Relaxed structures: Mg2GeSiO6

A uniaxial stress strained Mg2GeSiO6 along [001]. Positive strain is tensile. Indices refer to the conventional cell of the ordered crystal (Cc). The atoms and the rest of the lattice relaxed, so that the only stress is the imposed one.

Mg2GeSiO6 (Cc), relaxed in r2SCAN (VASP):
{"group": "Cc", "cell": {"a": 9.505, "b": 8.886, "c": 5.075, "beta": 102.02}, "sites": [["Ge", "4a", 0.3004, 0.0961, 0.2068], ["Mg", "4a", 0.4979, 0.4062, 0.2499], ["Mg", "4a", 0.4993, 0.2316, 0.7587], ["O", "4a", 0.1134, 0.0896, 0.1373], ["O", "4a", 0.1194, 0.2664, 0.6379], ["O", "4a", 0.1482, 0.4438, 0.0761], ["O", "4a", 0.3625, 0.0708, 0.8982], ["O", "4a", 0.3762, 0.4079, 0.8647], ["O", "4a", 0.3814, 0.2457, 0.3855], ["Si", "4a", 0.2014, 0.4103, 0.7848]]}

Mg2GeSiO6 (Cc), -2.4% uniaxial strain along [001], relaxed in r2SCAN (VASP):
{"group": "Cc", "cell": {"a": 9.51, "b": 8.957, "c": 4.953, "beta": 101.36}, "sites": [["Ge", "4a", 0.3, 0.0973, 0.2041], ["Mg", "4a", 0.0008, 0.2709, 0.2569], ["Mg", "4a", 0.4978, 0.4066, 0.2491], ["O", "4a", 0.1135, 0.09, 0.1392], ["O", "4a", 0.12, 0.2674, 0.6394], ["O", "4a", 0.1471, 0.4422, 0.0864], ["O", "4a", 0.3627, 0.0705, 0.8896], ["O", "4a", 0.3756, 0.4076, 0.8637], ["O", "4a", 0.381, 0.246, 0.3828], ["Si", "4a", 0.2015, 0.4096, 0.7889]]}

Mg2GeSiO6 (Cc), -2.4% uniaxial strain along [001], relaxed in PBEsol (VASP):
{"group": "Cc", "cell": {"a": 9.525, "b": 8.983, "c": 4.964, "beta": 101.32}, "sites": [["Ge", "4a", 0.2998, 0.0976, 0.2043], ["Mg", "4a", 0.0012, 0.2722, 0.2562], ["Mg", "4a", 0.498, 0.4065, 0.2489], ["O", "4a", 0.1132, 0.0903, 0.1396], ["O", "4a", 0.1197, 0.2669, 0.6391], ["O", "4a", 0.1467, 0.4418, 0.0871], ["O", "4a", 0.3628, 0.0703, 0.8898], ["O", "4a", 0.3765, 0.4075, 0.8631], ["O", "4a", 0.3804, 0.2463, 0.383], ["Si", "4a", 0.2018, 0.4093, 0.7889]]}

Mg2GeSiO6 (Cc), -1.2% uniaxial strain along [001], relaxed in r2SCAN (VASP):
{"group": "Cc", "cell": {"a": 9.504, "b": 8.92, "c": 5.014, "beta": 101.66}, "sites": [["Ge", "4a", 0.3003, 0.0967, 0.2053], ["Mg", "4a", 0.0001, 0.2697, 0.2577], ["Mg", "4a", 0.4979, 0.4064, 0.2495], ["O", "4a", 0.1135, 0.0898, 0.138], ["O", "4a", 0.1196, 0.2669, 0.6386], ["O", "4a", 0.1475, 0.4429, 0.0816], ["O", "4a", 0.3627, 0.0706, 0.8937], ["O", "4a", 0.3759, 0.4078, 0.8644], ["O", "4a", 0.3812, 0.2459, 0.3842], ["Si", "4a", 0.2013, 0.4099, 0.7871]]}

Mg2GeSiO6 (Cc), -1.2% uniaxial strain along [001], relaxed in PBEsol (VASP):
{"group": "Cc", "cell": {"a": 9.518, "b": 8.944, "c": 5.025, "beta": 101.6}, "sites": [["Ge", "4a", 0.3001, 0.097, 0.2054], ["Mg", "4a", 0.0006, 0.2711, 0.257], ["Mg", "4a", 0.4979, 0.4064, 0.2493], ["O", "4a", 0.1131, 0.0901, 0.1383], ["O", "4a", 0.1194, 0.2665, 0.6381], ["O", "4a", 0.1471, 0.4423, 0.0826], ["O", "4a", 0.3628, 0.0705, 0.8938], ["O", "4a", 0.3767, 0.4077, 0.8639], ["O", "4a", 0.3806, 0.2462, 0.3844], ["Si", "4a", 0.2016, 0.4097, 0.7873]]}

Mg2GeSiO6 (Cc), +1.2% uniaxial strain along [001], relaxed in r2SCAN (VASP):
{"group": "Cc", "cell": {"a": 9.511, "b": 8.86, "c": 5.136, "beta": 102.45}, "sites": [["Ge", "4a", 0.3006, 0.0955, 0.2085], ["Mg", "4a", 0.4979, 0.406, 0.2505], ["Mg", "4a", 0.4984, 0.2331, 0.76], ["O", "4a", 0.1132, 0.0894, 0.137], ["O", "4a", 0.1192, 0.2657, 0.6375], ["O", "4a", 0.1489, 0.4452, 0.0699], ["O", "4a", 0.3622, 0.0708, 0.9028], ["O", "4a", 0.3765, 0.4082, 0.8649], ["O", "4a", 0.3817, 0.2457, 0.3868], ["Si", "4a", 0.2014, 0.4106, 0.7822]]}

Mg2GeSiO6 (Cc), +1.2% uniaxial strain along [001], relaxed in PBEsol (VASP):
{"group": "Cc", "cell": {"a": 9.517, "b": 8.878, "c": 5.147, "beta": 102.31}, "sites": [["Ge", "4a", 0.3004, 0.0958, 0.2083], ["Mg", "4a", 0.498, 0.406, 0.2501], ["Mg", "4a", 0.4992, 0.2315, 0.7591], ["O", "4a", 0.1128, 0.0897, 0.1368], ["O", "4a", 0.1189, 0.2655, 0.6368], ["O", "4a", 0.1483, 0.4441, 0.0718], ["O", "4a", 0.3625, 0.0708, 0.9025], ["O", "4a", 0.3773, 0.4081, 0.8648], ["O", "4a", 0.3811, 0.2459, 0.3869], ["Si", "4a", 0.2016, 0.4104, 0.7829]]}

Mg2GeSiO6 (Cc), +2.4% uniaxial strain along [001], relaxed in r2SCAN (VASP):
{"group": "Cc", "cell": {"a": 9.526, "b": 8.839, "c": 5.197, "beta": 103.01}, "sites": [["Ge", "4a", 0.3005, 0.0949, 0.2103], ["Mg", "4a", 0.4973, 0.2349, 0.7618], ["Mg", "4a", 0.498, 0.4057, 0.2514], ["O", "4a", 0.113, 0.0894, 0.1373], ["O", "4a", 0.1191, 0.2648, 0.6374], ["O", "4a", 0.1498, 0.4473, 0.0621], ["O", "4a", 0.3618, 0.0706, 0.908], ["O", "4a", 0.3769, 0.4085, 0.8648], ["O", "4a", 0.382, 0.2457, 0.388], ["Si", "4a", 0.2016, 0.4109, 0.7788]]}

Mg2GeSiO6 (Cc), +2.4% uniaxial strain along [001], relaxed in PBEsol (VASP):
{"group": "Cc", "cell": {"a": 9.528, "b": 8.853, "c": 5.208, "beta": 102.81}, "sites": [["Ge", "4a", 0.3003, 0.0951, 0.2103], ["Mg", "4a", 0.498, 0.4057, 0.2509], ["Mg", "4a", 0.4981, 0.233, 0.7607], ["O", "4a", 0.1126, 0.0896, 0.1368], ["O", "4a", 0.1189, 0.2646, 0.6365], ["O", "4a", 0.1491, 0.4459, 0.0646], ["O", "4a", 0.362, 0.0707, 0.9077], ["O", "4a", 0.3777, 0.4084, 0.8648], ["O", "4a", 0.3814, 0.2459, 0.3881], ["Si", "4a", 0.2018, 0.4107, 0.7797]]}

Mg2GeSiO6 (Cc), +2.4% uniaxial strain along [001], other dimensions held, relaxed in r2SCAN (VASP):
{"group": "Cc", "cell": {"a": 9.514, "b": 8.886, "c": 5.197, "beta": 102.29}, "sites": [["Ge", "4a", 0.3007, 0.0949, 0.2103], ["Mg", "4a", 0.4975, 0.2342, 0.761], ["Mg", "4a", 0.4981, 0.4053, 0.2511], ["O", "4a", 0.1132, 0.0895, 0.1367], ["O", "4a", 0.1188, 0.2664, 0.6372], ["O", "4a", 0.1499, 0.4467, 0.0656], ["O", "4a", 0.3615, 0.0704, 0.9059], ["O", "4a", 0.3767, 0.4083, 0.8645], ["O", "4a", 0.3822, 0.2444, 0.3878], ["Si", "4a", 0.2015, 0.411, 0.7799]]}

Mg2GeSiO6 (Cc), +2.4% uniaxial strain along [001], other dimensions held, relaxed in PBEsol (VASP):
{"group": "Cc", "cell": {"a": 9.524, "b": 8.907, "c": 5.208, "beta": 102.19}, "sites": [["Ge", "4a", 0.3005, 0.0951, 0.2103], ["Mg", "4a", 0.4981, 0.4053, 0.2506], ["Mg", "4a", 0.4982, 0.2326, 0.7601], ["O", "4a", 0.1128, 0.0897, 0.1365], ["O", "4a", 0.1185, 0.2662, 0.6364], ["O", "4a", 0.1494, 0.4457, 0.0674], ["O", "4a", 0.3617, 0.0705, 0.9058], ["O", "4a", 0.3775, 0.4082, 0.8645], ["O", "4a", 0.3817, 0.2446, 0.3879], ["Si", "4a", 0.2016, 0.4108, 0.7805]]}
